Relaxed structures from a DFT study of Sr on Al's site in AlN (P63mc)

They can include metastable forms and reference structures, such as a clean host or a free molecule. Learned potentials proposed many of the starting structures, and made any amorphous part.

A periodic cell (Al31N32Sr, charge -1), relaxed in r2SCAN:
64
Lattice="7.7677 2.6908 -4.9791 -1.5535 8.0724 -4.9791 7.7677 2.6908 4.9791" pbc="T T T"
N 4.659 9.894 -8.066
N 7.777 9.875 -8.055
Al 3.12 8.972 -7.461
Al 6.209 8.994 -7.47
N 7.755 6.655 -5.709
N 4.675 6.268 -5.556
N 3.185 8.956 -5.574
N 6.197 9.046 -5.582
N 9.36 9.015 -5.575
N 10.853 11.603 -5.574
Sr 7.771 4.481 -4.966
Al 3.117 7.169 -4.988
Al 9.317 7.241 -4.997
Al 6.202 7.259 -4.995
Al 7.782 9.844 -4.973
Al 4.668 9.875 -4.957
Al 10.88 9.863 -4.964
Al 12.37 12.527 -4.997
N 1.582 4.501 -3.09
N 4.662 4.481 -3.075
N 10.871 4.47 -3.077
N 3.111 7.172 -3.095
N 6.218 7.174 -3.075
N 9.296 7.161 -3.087
N 12.373 7.2 -3.096
N 4.66 9.831 -3.091
N 7.771 9.817 -3.101
N 10.871 9.867 -3.065
N 13.933 9.9 -3.096
N 7.766 4.485 -2.616
Al 3.102 3.583 -2.485
Al 1.566 6.28 -2.484
Al 4.662 6.277 -2.503
Al 10.85 6.268 -2.492
Al 3.111 8.956 -2.484
Al 6.215 8.974 -2.485
Al 9.324 8.955 -2.483
Al 12.425 8.971 -2.476
Al 6.185 3.581 -2.381
Al 9.343 3.574 -2.377
Al 7.758 6.305 -2.38
N 1.892 0.701 -0.737
N 13.649 6.1 -0.731
N 3.085 3.575 -0.585
N 4.653 6.282 -0.603
N 10.799 6.254 -0.603
N 9.371 8.907 -0.595
N 6.213 8.993 -0.585
N 6.149 3.584 -0.494
N 9.358 3.566 -0.492
N 7.739 6.335 -0.493
Al 3.182 1.755 -0.016
Al 4.616 4.501 0.014
Al 7.757 4.489 -0.042
Al 10.9 4.482 0.006
Al 12.349 7.142 -0.015
Al 6.177 7.203 0.014
Al 9.318 7.164 0.023
Al 7.838 9.819 -0.016
N 7.763 4.486 1.945
N 10.918 4.505 1.879
Al 6.15 3.562 2.444
Al 9.381 3.552 2.435
Al 7.756 6.345 2.445

A periodic cell (Al31N32Sr, charge +1, atomic moments summing to 1.5 μB), relaxed in r2SCAN:
64
Lattice="7.7677 2.6908 -4.9791 -1.5535 8.0724 -4.9791 7.7677 2.6908 4.9791" pbc="T T T"
N 4.654 9.884 -8.052
N 7.77 9.876 -8.043
Al 3.119 8.966 -7.468
Al 6.199 8.993 -7.469
N 7.764 6.714 -5.714
N 0.391 8.743 -5.725
N 4.678 6.261 -5.555
N 3.163 8.947 -5.575
N 6.203 9.02 -5.579
N 9.34 9.005 -5.576
N 10.85 11.613 -5.57
Sr 7.825 4.508 -5.087
Al 3.118 7.161 -4.977
Al 7.774 9.849 -4.975
Al 4.667 9.873 -4.96
Al 10.879 9.865 -4.958
Al 12.373 12.512 -4.966
Al 6.14 7.267 -4.945
Al 9.379 7.261 -4.945
N 1.578 4.507 -3.09
N 4.657 4.479 -3.063
N 10.867 4.471 -3.063
N 3.112 7.171 -3.09
N 6.215 7.171 -3.061
N 9.297 7.161 -3.07
N 12.377 7.191 -3.093
N 4.656 9.831 -3.091
N 7.767 9.82 -3.097
N 10.865 9.863 -3.065
N 13.933 9.899 -3.094
N 7.764 4.485 -2.738
Al 3.105 3.585 -2.486
Al 1.571 6.289 -2.487
Al 4.656 6.271 -2.489
Al 10.853 6.271 -2.476
Al 3.11 8.948 -2.477
Al 6.209 8.97 -2.478
Al 9.323 8.956 -2.484
Al 12.417 8.967 -2.478
Al 6.195 3.586 -2.407
Al 9.326 3.583 -2.383
Al 7.755 6.287 -2.388
N 13.683 6.109 -0.7
N 3.077 3.569 -0.58
N 4.644 6.279 -0.595
N 10.813 6.262 -0.593
N 9.356 8.931 -0.595
N 6.206 8.995 -0.579
N 6.163 3.582 -0.509
N 9.34 3.574 -0.489
N 7.738 6.322 -0.494
Al 3.238 1.8 0.038
Al 4.63 4.502 0.011
Al 7.749 4.488 -0.033
Al 10.896 4.487 0.001
Al 6.166 7.194 0.007
Al 9.32 7.164 0.015
Al 12.348 7.152 0.016
Al 7.81 9.749 0.036
N 10.912 4.501 1.882
N 7.76 4.489 1.988
Al 9.38 3.551 2.338
Al 6.136 3.552 2.433
Al 7.753 6.357 2.362

A periodic cell (Al31N32Sr, charge +3), relaxed in r2SCAN:
64
Lattice="7.7677 2.6908 -4.9791 -1.5535 8.0724 -4.9791 7.7677 2.6908 4.9791" pbc="T T T"
N 4.646 9.903 -8.059
N 7.745 9.92 -8.099
Al 3.087 8.974 -7.463
Al 6.201 8.975 -7.466
N 7.78 6.539 -5.679
N 3.174 8.965 -5.578
N 6.241 8.997 -5.591
N 9.351 9.09 -5.59
N 4.635 6.309 -5.546
N 10.894 11.729 -5.522
Al 6.228 7.191 -4.997
Al 9.295 7.363 -5.003
Al 4.756 9.828 -4.985
Al 7.773 9.824 -4.958
Al 3.071 7.222 -4.948
Al 10.879 9.919 -4.947
Al 12.505 12.409 -4.93
Al 4.369 4.68 -4.824
Sr 8.675 4.733 -4.634
N 1.576 4.535 -3.066
N 6.192 7.137 -3.103
N 3.104 7.204 -3.065
N 9.288 7.17 -3.089
N 4.635 9.839 -3.1
N 7.725 9.8 -3.072
N 10.85 9.879 -3.059
N 13.92 9.886 -3.052
N 4.647 4.474 -3.039
N 10.863 4.491 -3.036
N 12.399 7.176 -3.025
N 7.772 4.479 -2.479
Al 1.555 6.315 -2.5
Al 4.65 6.303 -2.464
Al 6.175 8.888 -2.481
Al 9.309 8.977 -2.474
Al 12.403 8.991 -2.456
Al 3.056 3.585 -2.432
Al 6.172 3.574 -2.388
Al 10.838 6.324 -2.426
Al 7.72 6.358 -2.363
Al 3.127 8.957 -2.412
Al 9.367 3.52 -2.252
N 4.616 6.284 -0.581
N 6.162 8.752 -0.589
N 9.304 9.007 -0.58
N 6.072 3.54 -0.482
N 3.057 3.613 -0.525
N 10.856 6.294 -0.549
N 7.763 6.377 -0.525
N 9.389 3.562 -0.401
Al 7.739 4.534 -0.235
Al 4.613 4.579 0.045
Al 9.283 7.207 0.05
Al 7.659 9.636 -0.006
Al 10.913 4.52 0.086
Al 6.174 7.077 0.073
Al 3.733 2.106 0.24
N 7.726 4.612 1.68
N 10.832 4.488 1.986
Al 9.192 3.596 2.097
Al 6.273 3.632 2.193
Al 7.746 6.336 2.448
N 8.334 3.044 3.839
N 7.03 3.143 3.946

A periodic cell (Al31N32Sr, charge +3, atomic moments summing to 1.4 μB), relaxed in r2SCAN:
64
Lattice="7.7677 2.6908 -4.9791 -1.5535 8.0724 -4.9791 7.7677 2.6908 4.9791" pbc="T T T"
N 4.644 9.89 -8.057
N 7.745 9.911 -8.094
Al 6.196 8.975 -7.464
N 7.788 6.649 -5.72
N 3.168 8.96 -5.58
N 6.229 9.011 -5.592
N 9.367 9.093 -5.604
N 4.652 6.303 -5.548
N 10.891 11.724 -5.535
Al 3.083 7.209 -4.953
Al 6.209 7.227 -4.987
Al 9.338 7.379 -4.992
Al 4.738 9.844 -4.973
Al 7.783 9.82 -4.973
Al 10.892 9.919 -4.955
Al 4.443 4.644 -4.855
Al 12.489 12.426 -4.933
Sr 8.509 4.793 -4.662
N 1.591 4.534 -3.077
N 4.661 4.465 -3.052
N 10.85 4.48 -3.054
N 6.207 7.137 -3.097
N 3.117 7.197 -3.073
N 9.298 7.165 -3.086
N 4.645 9.838 -3.1
N 7.75 9.778 -3.104
N 10.864 9.872 -3.065
N 13.926 9.885 -3.061
N 12.412 7.168 -3.017
N 7.774 4.483 -2.475
Al 1.566 6.313 -2.507
Al 4.659 6.289 -2.47
Al 6.188 8.913 -2.486
Al 9.318 8.977 -2.486
Al 12.413 8.983 -2.461
Al 10.859 11.657 -2.485
Al 3.069 3.583 -2.447
Al 6.178 3.565 -2.386
Al 10.848 6.309 -2.435
Al 3.136 8.955 -2.432
Al 9.365 3.527 -2.272
Al 7.733 6.362 -2.342
N 14.673 5.956 -0.858
N 4.627 6.27 -0.582
N 10.875 6.289 -0.554
N 6.16 8.77 -0.593
N 9.303 9.012 -0.59
N 6.094 3.549 -0.489
N 3.06 3.609 -0.536
N 7.774 6.371 -0.501
N 9.392 3.561 -0.413
Al 7.75 4.518 -0.223
Al 9.309 7.21 0.042
Al 7.664 9.639 0.005
Al 10.912 4.512 0.084
Al 4.634 4.554 0.053
Al 6.176 7.082 0.065
Al 3.648 2.057 0.202
N 7.732 4.584 1.731
N 10.827 4.474 1.992
Al 9.201 3.546 2.105
Al 6.267 3.598 2.272
Al 7.757 6.347 2.404
N 8.223 3.029 3.883

A periodic cell (Al31N32Sr, atomic moments summing to 0.8 μB), relaxed in r2SCAN:
64
Lattice="7.7677 2.6908 -4.9791 -1.5535 8.0724 -4.9791 7.7677 2.6908 4.9791" pbc="T T T"
N 4.66 9.883 -8.052
N 7.783 9.866 -8.049
Al 3.113 8.969 -7.454
Al 6.219 8.992 -7.471
N 7.785 6.717 -5.716
N 4.698 6.256 -5.551
N 3.166 8.953 -5.568
N 6.207 9.04 -5.582
N 9.36 9.018 -5.573
N 10.851 11.601 -5.574
Sr 7.647 4.554 -5.065
Al 0.055 7.149 -4.979
Al 3.118 7.168 -4.986
Al 6.18 7.28 -4.964
Al 9.372 7.251 -4.963
Al 4.662 9.866 -4.966
Al 7.786 9.856 -4.971
Al 10.894 9.855 -4.953
Al 12.387 12.475 -4.963
N 1.596 4.502 -3.094
N 4.671 4.475 -3.069
N 10.882 4.47 -3.069
N 3.121 7.166 -3.094
N 6.227 7.17 -3.069
N 9.306 7.166 -3.073
N 12.38 7.195 -3.092
N 4.666 9.819 -3.095
N 7.772 9.829 -3.093
N 10.877 9.864 -3.059
N 13.94 9.896 -3.093
N 7.766 4.484 -2.718
Al 3.109 3.577 -2.478
Al 1.573 6.283 -2.488
Al 4.667 6.274 -2.496
Al 10.857 6.261 -2.492
Al 3.112 8.948 -2.488
Al 6.224 8.97 -2.478
Al 9.324 8.963 -2.474
Al 12.429 8.968 -2.476
Al 6.202 3.579 -2.391
Al 9.338 3.577 -2.416
Al 7.769 6.292 -2.391
N 1.8 0.754 -0.688
N 13.61 6.044 -0.737
N 3.096 3.575 -0.579
N 10.808 6.248 -0.603
N 4.661 6.277 -0.599
N 9.363 8.925 -0.588
N 6.218 8.984 -0.579
N 6.171 3.583 -0.495
N 9.348 3.571 -0.512
N 7.749 6.316 -0.495
Al 3.157 1.757 0
Al 4.63 4.498 0.008
Al 7.768 4.483 -0.027
Al 10.892 4.472 0.007
Al 6.186 7.194 0.008
Al 9.32 7.173 0.013
Al 12.319 7.151 0.015
N 10.908 4.498 1.886
N 7.755 4.491 1.974
Al 6.147 3.546 2.393
Al 7.769 6.356 2.393
Al 9.375 3.555 2.46

A periodic cell (Al31N32Sr, charge +2, atomic moments summing to 2.3 μB), relaxed in r2SCAN:
64
Lattice="7.7677 2.6908 -4.9791 -1.5535 8.0724 -4.9791 7.7677 2.6908 4.9791" pbc="T T T"
N 4.666 9.887 -8.063
N 7.77 9.878 -8.056
Al 6.209 8.984 -7.468
N 7.768 6.669 -5.686
N 4.686 6.262 -5.563
N 3.164 8.951 -5.586
N 6.202 9.03 -5.583
N 9.335 9.018 -5.583
N 10.839 11.622 -5.583
Sr 7.775 4.482 -5.041
Al 3.123 7.165 -4.988
Al 6.156 7.271 -4.965
Al 9.372 7.263 -4.967
Al 7.768 9.847 -4.973
Al 4.668 9.868 -4.969
Al 10.876 9.864 -4.967
Al 12.377 12.47 -4.967
N 1.574 4.504 -3.097
N 4.662 4.485 -3.072
N 10.864 4.476 -3.076
N 3.109 7.173 -3.102
N 6.213 7.172 -3.072
N 9.303 7.159 -3.084
N 12.385 7.19 -3.098
N 4.652 9.838 -3.096
N 7.772 9.827 -3.092
N 10.875 9.865 -3.076
N 13.946 9.895 -3.099
N 7.766 4.484 -2.646
Al 3.097 3.588 -2.49
Al 1.573 6.285 -2.493
Al 4.649 6.283 -2.493
Al 10.858 6.274 -2.488
Al 3.109 8.947 -2.493
Al 6.208 8.976 -2.491
Al 9.335 8.959 -2.498
Al 12.425 8.97 -2.487
Al 10.889 11.651 -2.497
Al 6.131 3.549 -2.389
Al 9.396 3.543 -2.375
Al 7.758 6.367 -2.388
N 1.926 0.68 -0.726
N 13.646 6.083 -0.706
N 3.088 3.579 -0.587
N 4.646 6.286 -0.603
N 10.816 6.257 -0.603
N 9.364 8.928 -0.607
N 6.21 8.987 -0.588
N 6.189 3.602 -0.505
N 9.314 3.591 -0.495
N 7.743 6.29 -0.504
Al 3.236 1.808 0.02
Al 4.625 4.517 0.005
Al 10.891 4.492 0.006
Al 6.168 7.188 0.004
Al 9.324 7.166 0.01
Al 12.318 7.175 0.014
Al 7.818 9.745 0.02
Al 7.753 4.491 0.057
N 10.91 4.5 1.887
N 7.76 4.489 2.033
Al 6.137 3.553 2.41
Al 9.384 3.55 2.372
Al 7.758 6.363 2.408

A periodic cell (Al77N78Sr, charge -1), relaxed in r2SCAN:
156
Lattice="10.8748 2.6908 4.9791 6.2141 5.3816 -9.9581 -1.5535 8.0724 9.9581" pbc="T T T"
N 6.212 7.18 -7.578
Al 7.796 6.269 -7.352
N 10.873 6.277 -5.552
N 4.601 6.253 -5.472
N 7.816 6.256 -5.469
Al 6.209 7.183 -5.057
Al 12.425 7.173 -4.973
Al 4.652 4.471 -4.936
Al 7.767 4.478 -4.931
Al 9.34 7.182 -4.935
N 6.213 7.181 -3.104
N 12.429 7.178 -3.066
N 15.533 7.188 -3.067
N 10.871 9.876 -3.065
N 13.981 9.864 -3.067
N 4.664 4.477 -3.045
N 7.77 4.474 -3.04
N 9.34 7.182 -3.043
N 7.78 9.869 -3.047
Al 3.103 3.586 -2.476
Al 6.213 3.58 -2.468
Al 4.668 6.288 -2.499
Al 7.76 6.289 -2.507
Al 10.884 6.274 -2.463
Al 13.985 6.278 -2.485
Al 6.213 8.965 -2.496
Al 9.328 8.974 -2.466
Al 12.423 8.975 -2.478
Al 15.503 8.958 -2.374
N 3.099 3.584 -0.571
N 6.214 3.588 -0.576
N 4.671 6.281 -0.589
N 7.762 6.288 -0.606
N 10.884 6.27 -0.562
N 13.987 6.276 -0.594
N 6.215 8.965 -0.586
N 9.335 8.957 -0.577
N 12.421 8.977 -0.582
N 7.82 11.591 -0.57
N 4.668 11.683 -0.57
N 10.887 11.656 -0.575
N 13.986 11.664 -0.575
Al 3.188 1.765 0.003
Al 4.657 4.489 0.007
Al 7.758 4.502 -0.008
Al 3.139 7.203 0.014
Al 6.216 7.176 0.006
Al 9.316 7.17 -0.008
Al 12.443 7.183 -0.003
Al 7.78 9.83 0.017
Al 4.673 9.884 0.01
Al 10.873 9.864 0.017
Al 13.958 9.877 0.044
Al 6.288 12.513 0.004
Al 9.334 12.554 0.011
Al 12.433 12.559 0.014
Al 10.881 4.484 0.057
N 3.108 1.79 1.918
N 1.542 4.489 1.913
N 4.646 4.485 1.908
N 7.733 4.505 1.872
N 3.118 7.183 1.913
N 6.21 7.181 1.91
N 9.29 7.193 1.872
N 12.46 7.199 1.876
N 4.664 9.881 1.912
N 7.763 9.867 1.914
N 10.873 9.865 1.917
N 13.975 9.883 1.931
N 6.221 12.57 1.917
N 9.323 12.559 1.915
N 12.423 12.553 1.912
N 15.524 12.567 1.937
N 10.877 4.486 1.982
Al 3.092 3.586 2.5
Al 6.203 3.594 2.507
Al 9.254 3.556 2.466
Al 1.563 6.285 2.497
Al 4.662 6.278 2.5
Al 7.767 6.28 2.493
Al 10.875 6.356 2.467
Al 3.115 8.974 2.498
Al 6.212 8.974 2.5
Al 9.316 8.973 2.509
Al 12.431 8.977 2.517
Al 4.662 11.678 2.5
Al 7.768 11.661 2.505
Al 10.873 11.659 2.507
Al 13.977 11.67 2.517
Al 12.432 14.345 2.514
Al 9.328 14.353 2.508
N 8.985 3.401 4.266
N 10.873 6.663 4.268
N 3.077 3.588 4.405
N 6.124 3.587 4.403
N 1.569 6.288 4.394
N 4.656 6.285 4.401
N 7.77 6.277 4.401
N 3.114 8.974 4.392
N 6.207 8.975 4.402
N 9.278 9.042 4.404
N 12.469 9.044 4.41
N 4.659 11.669 4.407
N 7.756 11.676 4.405
N 10.86 11.653 4.404
N 13.995 11.68 4.414
N 12.388 14.281 4.408
N -0.01 3.658 4.485
Al 1.554 4.506 5.023
Al 4.617 4.493 4.996
Al 7.688 4.456 4.976
Sr 10.882 4.483 5.006
Al 3.11 7.188 4.995
Al 6.215 7.178 4.987
Al 9.307 7.256 4.976
Al 12.437 7.256 4.981
Al 1.563 9.872 4.972
Al 4.658 9.873 4.99
Al 7.744 9.897 4.998
Al 10.871 9.867 4.987
Al 12.414 12.524 5.002
Al 9.316 12.559 4.995
Al 13.92 15.204 4.979
N 0.006 7.142 6.853
N 3.109 7.183 6.897
N 6.219 7.176 6.889
N 9.324 7.179 6.888
N 1.588 9.884 6.851
N 4.67 9.866 6.885
N 7.764 9.876 6.897
N 10.877 9.868 6.892
N 12.426 12.549 6.9
N 9.323 12.557 6.896
Al 0.07 8.934 7.446
Al 1.559 6.278 7.495
Al 4.664 6.284 7.485
Al 7.776 6.277 7.478
Al 3.118 8.977 7.489
Al 6.217 8.97 7.479
Al 9.32 8.973 7.473
Al 7.774 11.665 7.499
Al 10.871 11.658 7.492
Al 10.871 6.317 7.583
N 0.342 8.78 9.245
N 3.199 8.968 9.386
N 6.236 8.968 9.373
N 9.323 8.973 9.365
N 7.774 11.67 9.399
N 10.872 11.66 9.393
Al 9.304 7.198 10.004
Al 4.704 9.873 9.982
Al 7.78 9.863 9.957
Al 10.88 9.855 9.954
N 7.769 9.836 11.836
N 4.671 9.87 11.881
Al 9.325 8.982 12.463

A periodic cell (Al77N78Sr, atomic moments summing to 0.7 μB), relaxed in r2SCAN:
156
Lattice="10.8748 2.6908 4.9791 6.2141 5.3816 -9.9581 -1.5535 8.0724 9.9581" pbc="T T T"
Al 7.784 6.273 -7.391
N 10.87 6.274 -5.556
N 4.617 6.256 -5.49
N 7.804 6.261 -5.495
Al 6.213 7.179 -5.031
Al 12.416 7.162 -4.972
Al 4.657 4.472 -4.944
Al 7.768 4.482 -4.943
Al 9.331 7.178 -4.946
N 4.666 4.477 -3.052
N 6.216 7.179 -3.096
N 12.429 7.175 -3.068
N 15.532 7.18 -3.07
N 7.779 9.87 -3.053
N 10.875 9.872 -3.071
N 13.986 9.861 -3.076
N 7.772 4.474 -3.047
N 9.338 7.18 -3.049
Al 3.109 3.585 -2.483
Al 6.216 3.579 -2.478
Al 4.67 6.285 -2.499
Al 7.764 6.285 -2.506
Al 10.881 6.273 -2.467
Al 13.982 6.273 -2.483
Al 6.216 8.965 -2.496
Al 9.328 8.974 -2.474
Al 12.424 8.97 -2.48
Al 15.519 8.957 -2.391
N 3.101 3.587 -0.579
N 6.213 3.583 -0.583
N 4.67 6.282 -0.591
N 7.763 6.285 -0.605
N 10.883 6.273 -0.559
N 13.99 6.274 -0.594
N 6.216 8.966 -0.588
N 9.332 8.965 -0.583
N 12.426 8.979 -0.588
N 7.804 11.611 -0.576
N 4.664 11.677 -0.576
N 10.885 11.657 -0.583
N 13.989 11.662 -0.583
Al 3.162 1.767 0.008
Al 4.663 4.488 0.001
Al 7.754 4.498 -0.02
Al 10.881 4.483 0.043
Al 1.615 4.586 0.019
Al 3.143 7.206 0.011
Al 6.217 7.177 0.003
Al 9.312 7.178 -0.02
Al 12.45 7.186 -0.016
Al 7.776 9.844 0.009
Al 4.676 9.876 0.008
Al 10.875 9.867 0.008
Al 13.968 9.875 0.033
Al 6.27 12.532 0.009
Al 9.331 12.555 0.007
Al 12.433 12.555 0.006
N 3.113 1.792 1.916
N 1.546 4.491 1.91
N 4.645 4.485 1.901
N 7.73 4.501 1.869
N 3.116 7.182 1.908
N 6.212 7.179 1.907
N 9.292 7.199 1.87
N 12.465 7.204 1.868
N 4.664 9.877 1.908
N 7.762 9.871 1.907
N 10.875 9.864 1.909
N 13.983 9.883 1.921
N 12.425 12.548 1.904
N 6.219 12.562 1.916
N 9.323 12.557 1.91
N 15.53 12.564 1.928
N 10.865 4.493 1.992
N -0.003 1.798 2.268
Al 9.247 3.542 2.403
Al 10.882 6.368 2.401
Al 3.096 3.582 2.5
Al 6.193 3.587 2.489
Al 1.562 6.288 2.5
Al 4.661 6.277 2.493
Al 7.765 6.281 2.48
Al 3.115 8.974 2.497
Al 6.214 8.974 2.494
Al 9.313 8.986 2.49
Al 12.438 8.987 2.5
Al 4.666 11.672 2.502
Al 7.767 11.664 2.501
Al 10.872 11.659 2.498
Al 13.982 11.67 2.509
Al 9.324 14.35 2.503
Al 12.426 14.334 2.498
N 8.942 3.353 4.246
N 10.892 6.734 4.245
N 3.082 3.587 4.402
N 6.131 3.577 4.389
N 1.568 6.286 4.394
N 4.663 6.28 4.395
N 7.788 6.265 4.393
N 3.115 8.971 4.391
N 6.215 8.97 4.396
N 9.288 9.041 4.389
N 12.465 9.046 4.397
N 4.661 11.664 4.405
N 7.759 11.673 4.402
N 10.86 11.657 4.397
N 13.994 11.68 4.407
N 12.384 14.284 4.396
N -0.005 3.641 4.467
Sr 10.758 4.559 4.897
Al 1.554 4.502 5.017
Al 4.616 4.491 4.992
Al 7.651 4.467 4.992
Al 3.113 7.184 4.991
Al 6.214 7.177 4.982
Al 9.274 7.284 4.992
Al 1.564 9.868 4.974
Al 4.661 9.868 4.986
Al 7.744 9.899 4.995
Al 10.875 9.879 4.986
Al 12.413 12.521 4.996
Al 9.315 12.558 4.993
Al 13.927 15.152 4.996
N 0.004 7.151 6.859
N 3.113 7.179 6.89
N 6.224 7.171 6.88
N 9.33 7.177 6.88
N 1.58 9.88 6.857
N 4.67 9.863 6.881
N 7.769 9.872 6.894
N 10.879 9.869 6.887
N 12.425 12.547 6.894
N 9.323 12.556 6.895
Al 1.561 6.278 7.489
Al 4.666 6.281 7.479
Al 7.777 6.275 7.477
Al 0.066 8.935 7.46
Al 3.118 8.973 7.483
Al 6.217 8.966 7.471
Al 9.326 8.976 7.476
Al 7.775 11.663 7.494
Al 10.871 11.66 7.49
Al 10.878 6.302 7.567
N 0.257 8.827 9.28
N 3.172 8.968 9.379
N 6.228 8.963 9.365
N 9.327 8.969 9.364
N 7.774 11.665 9.4
N 10.871 11.66 9.393
Al 7.776 9.852 9.943
Al 9.311 7.19 9.995
Al 4.691 9.866 9.972
Al 10.881 9.856 9.956
N 7.767 9.826 11.826
N 4.669 9.866 11.873
Al 9.327 8.974 12.457

A periodic cell (Al31N32Sr, net moment 1 μB), relaxed in HSE06:
64
Lattice="7.7677 2.6908 -4.9791 -1.5535 8.0724 -4.9791 7.7677 2.6908 4.9791" pbc="T T T"
N 4.662 9.885 -8.056
N 7.783 9.868 -8.05
Al 3.116 8.968 -7.456
Al 6.22 8.995 -7.47
N 7.784 6.713 -5.715
N 4.701 6.254 -5.554
N 3.17 8.952 -5.57
N 6.206 9.04 -5.581
N 9.356 9.017 -5.573
N 10.85 11.604 -5.573
Sr 7.645 4.554 -5.067
Al 0.061 7.147 -4.982
Al 3.12 7.167 -4.987
Al 6.177 7.287 -4.965
Al 9.373 7.257 -4.966
Al 4.662 9.867 -4.965
Al 7.784 9.86 -4.97
Al 10.887 9.858 -4.958
Al 12.384 12.47 -4.965
N 1.595 4.504 -3.094
N 4.674 4.475 -3.072
N 10.88 4.469 -3.071
N 3.123 7.165 -3.096
N 6.228 7.168 -3.071
N 9.304 7.163 -3.077
N 12.38 7.193 -3.092
N 4.664 9.819 -3.094
N 7.773 9.828 -3.092
N 10.877 9.864 -3.062
N 13.941 9.898 -3.091
N 7.766 4.484 -2.715
Al 3.11 3.578 -2.48
Al 1.574 6.286 -2.487
Al 4.667 6.274 -2.494
Al 10.854 6.259 -2.492
Al 3.109 8.947 -2.487
Al 6.223 8.97 -2.48
Al 9.326 8.96 -2.477
Al 12.428 8.968 -2.48
Al 6.204 3.579 -2.386
Al 9.336 3.578 -2.408
Al 7.769 6.29 -2.386
N 1.806 0.749 -0.687
N 13.613 6.045 -0.735
N 3.094 3.575 -0.581
N 10.808 6.249 -0.602
N 4.659 6.278 -0.596
N 9.367 8.922 -0.591
N 6.218 8.985 -0.581
N 6.17 3.584 -0.494
N 9.344 3.574 -0.508
N 7.748 6.317 -0.494
Al 3.161 1.754 -0.003
Al 4.629 4.497 0.009
Al 7.765 4.485 -0.021
Al 10.888 4.472 0.009
Al 6.187 7.194 0.01
Al 9.32 7.172 0.014
Al 12.313 7.15 0.014
N 10.91 4.497 1.887
N 7.755 4.491 1.982
Al 6.145 3.543 2.389
Al 7.771 6.359 2.389
Al 9.38 3.553 2.464

A periodic cell (Al31N32Sr, charge -1), relaxed in HSE06:
64
Lattice="7.7677 2.6908 -4.9791 -1.5535 8.0724 -4.9791 7.7677 2.6908 4.9791" pbc="T T T"
N 4.661 9.89 -8.063
N 7.778 9.875 -8.056
Al 3.117 8.975 -7.457
Al 6.212 8.991 -7.47
N 7.754 6.635 -5.708
N 4.677 6.268 -5.556
N 3.185 8.959 -5.569
N 6.197 9.047 -5.581
N 9.364 9.01 -5.57
N 10.86 11.6 -5.57
Sr 7.774 4.481 -4.974
Al 3.117 7.169 -4.99
Al 9.311 7.234 -4.996
Al 6.206 7.259 -4.997
Al 7.785 9.84 -4.974
Al 4.67 9.875 -4.953
Al 10.884 9.86 -4.963
Al 12.37 12.534 -4.996
N 1.584 4.5 -3.088
N 4.665 4.481 -3.078
N 10.871 4.471 -3.077
N 3.107 7.174 -3.095
N 6.218 7.171 -3.077
N 9.3 7.163 -3.084
N 12.374 7.204 -3.098
N 4.661 9.831 -3.087
N 7.769 9.818 -3.101
N 10.866 9.871 -3.064
N 13.928 9.898 -3.098
N 7.768 4.483 -2.631
Al 3.106 3.585 -2.484
Al 1.564 6.279 -2.48
Al 4.66 6.277 -2.507
Al 10.854 6.269 -2.49
Al 3.11 8.958 -2.48
Al 6.215 8.97 -2.485
Al 9.322 8.957 -2.478
Al 12.418 8.973 -2.475
Al 6.187 3.58 -2.382
Al 9.346 3.573 -2.375
Al 7.76 6.304 -2.383
N 1.873 0.711 -0.733
N 13.665 6.11 -0.727
N 3.082 3.573 -0.584
N 4.656 6.28 -0.606
N 10.797 6.253 -0.601
N 9.368 8.906 -0.589
N 6.212 8.997 -0.584
N 6.149 3.584 -0.495
N 9.362 3.563 -0.49
N 7.736 6.335 -0.497
Al 3.176 1.753 -0.017
Al 4.614 4.5 0.011
Al 7.76 4.489 -0.049
Al 10.905 4.48 0.005
Al 12.35 7.14 -0.019
Al 6.176 7.207 0.012
Al 9.316 7.161 0.025
Al 7.837 9.825 -0.017
N 7.76 4.488 1.942
N 10.915 4.506 1.878
Al 6.149 3.564 2.443
Al 9.378 3.554 2.435
Al 7.754 6.346 2.442

A periodic cell (Al31N32Sr, net moment 1 μB), relaxed in HSE06:
64
Lattice="7.7677 2.6908 -4.9791 -1.5535 8.0724 -4.9791 7.7677 2.6908 4.9791" pbc="T T T"
N 4.671 9.901 -8.055
N 7.789 9.875 -8.05
Al 6.231 8.993 -7.461
Al 3.118 8.978 -7.449
N 7.771 6.596 -5.677
N 4.695 6.27 -5.555
N 3.176 8.965 -5.566
N 6.208 9.04 -5.576
N 9.364 9.011 -5.567
N 10.859 11.62 -5.579
Sr 7.654 4.425 -5.024
Al 0.085 7.146 -4.982
Al 3.123 7.181 -4.985
Al 9.324 7.228 -4.985
Al 6.224 7.263 -4.981
Al 4.673 9.864 -4.963
Al 7.791 9.851 -4.969
Al 10.884 9.858 -4.961
Al 12.391 12.435 -4.949
N 1.593 4.5 -3.089
N 4.681 4.484 -3.069
N 10.882 4.476 -3.072
N 3.121 7.171 -3.092
N 6.227 7.18 -3.069
N 9.31 7.175 -3.079
N 12.377 7.208 -3.094
N 4.665 9.828 -3.089
N 7.78 9.834 -3.091
N 10.881 9.88 -3.064
N 13.95 9.902 -3.091
N 7.772 4.487 -2.689
Al 3.109 3.585 -2.472
Al 0.004 3.662 -2.521
Al 1.574 6.281 -2.478
Al 4.674 6.29 -2.494
Al 10.849 6.271 -2.504
Al 3.109 8.952 -2.497
Al 6.231 8.974 -2.486
Al 9.333 8.964 -2.48
Al 12.432 8.985 -2.48
Al 6.204 3.589 -2.361
Al 9.347 3.581 -2.399
Al 7.773 6.302 -2.403
N 13.543 6.031 -0.77
N 1.834 0.746 -0.697
N 3.1 3.586 -0.581
N 4.667 6.294 -0.597
N 10.819 6.25 -0.607
N 9.38 8.919 -0.59
N 6.228 9.002 -0.58
N 6.168 3.59 -0.476
N 9.357 3.571 -0.504
N 7.756 6.327 -0.508
Al 3.165 1.771 -0.006
Al 4.619 4.513 0.007
Al 7.775 4.495 -0.036
Al 10.89 4.476 0.013
Al 6.202 7.199 0.015
Al 9.319 7.172 0.021
Al 12.279 7.199 0.03
N 10.918 4.508 1.884
N 7.761 4.488 1.969
Al 6.151 3.563 2.319
Al 9.388 3.559 2.457
